Relaxed structures: YSc3InN5

Films of YSc3InN5 with (010) faces were cut to different thicknesses. Each has the bulk's composition, and bare surfaces. Indices refer to the conventional cell of the ordered crystal (Imm2). The in-plane lattice was held at the bulk's, and all atoms relaxed.

The (010) surface of YSc3InN5 (Imm2), 4.6 Å film, relaxed in PBEsol (VASP):
20
Lattice="16.2252 0 0 0 3.2479 0 0 0 15.2981" pbc="T T F"
N 9.613 0 6.286
Y 11.333 1.624 6.302
N 13.08 0 6.498
Sc 8.064 1.624 6.529
N 6.458 0 6.642
N 16.221 0 6.634
Sc 14.666 1.624 6.574
N 3.296 0 6.704
In 1.644 1.624 6.704
Sc 4.863 1.624 6.702
In 9.757 0 8.594
Sc 12.976 0 8.596
N 11.408 1.624 8.594
Sc 6.554 0 8.724
N 8.109 1.624 8.664
N 14.57 1.624 8.656
Sc 16.176 0 8.769
N 4.967 1.624 8.8
Y 3.22 0 8.996
N 1.501 1.624 9.012

The (010) surface of YSc3InN5 (Imm2), 6.9 Å film, relaxed in PBEsol (VASP):
30
Lattice="16.2252 0 0 0 3.2479 0 0 0 17.5961" pbc="T T F"
N 3.327 0 6.444
N 9.621 0 6.52
N 16.188 0 6.537
In 1.626 1.624 6.477
Y 11.367 1.624 6.508
N 6.462 0 6.612
N 13.082 0 6.601
Sc 4.889 1.624 6.573
Sc 14.663 1.624 6.622
Sc 8.05 1.624 6.655
Sc 0.021 0 8.798
Y 3.177 0 8.798
Sc 6.445 0 8.798
In 9.722 0 8.798
Sc 13.045 0 8.798
N 1.52 1.624 8.798
N 4.885 1.624 8.798
N 7.989 1.624 8.798
N 11.479 1.624 8.798
N 14.657 1.624 8.798
Sc 8.05 1.624 10.941
N 6.462 0 10.985
N 13.082 0 10.995
Sc 4.889 1.624 11.023
Sc 14.663 1.624 10.975
N 9.621 0 11.076
N 16.188 0 11.059
In 1.626 1.624 11.119
Y 11.367 1.624 11.089
N 3.327 0 11.152

The (010) surface of YSc3InN5 (Imm2), 9.2 Å film, relaxed in PBEsol (VASP):
40
Lattice="16.2252 0 0 0 3.2479 0 0 0 19.8942" pbc="T T F"
N 9.616 0 6.44
Y 11.376 1.624 6.417
N 3.313 0 6.525
N 6.453 0 6.631
N 13.102 0 6.558
N 16.214 0 6.603
In 1.638 1.624 6.557
Sc 4.883 1.624 6.627
Sc 8.031 1.624 6.625
Sc 14.682 1.624 6.623
In 9.709 0 8.694
Sc 13.031 0 8.736
N 11.484 1.624 8.683
Sc 6.475 0 8.822
N 4.909 1.624 8.819
N 8.001 1.624 8.771
N 14.63 1.624 8.78
Y 3.204 0 8.878
Sc 16.211 0 8.851
N 1.514 1.624 8.909
N 9.627 0 10.986
Sc 8.099 1.624 11.043
Y 11.317 1.624 11.016
N 6.518 0 11.114
N 13.022 0 11.075
N 16.113 0 11.123
Sc 14.588 1.624 11.072
N 3.372 0 11.211
In 1.596 1.624 11.2
Sc 4.919 1.624 11.159
Sc 6.57 0 13.272
In 9.751 0 13.337
Sc 12.995 0 13.267
Sc 16.143 0 13.269
N 4.99 1.624 13.336
N 8.101 1.624 13.291
N 14.565 1.624 13.263
N 11.425 1.624 13.369
Y 3.263 0 13.477
N 1.504 1.624 13.454
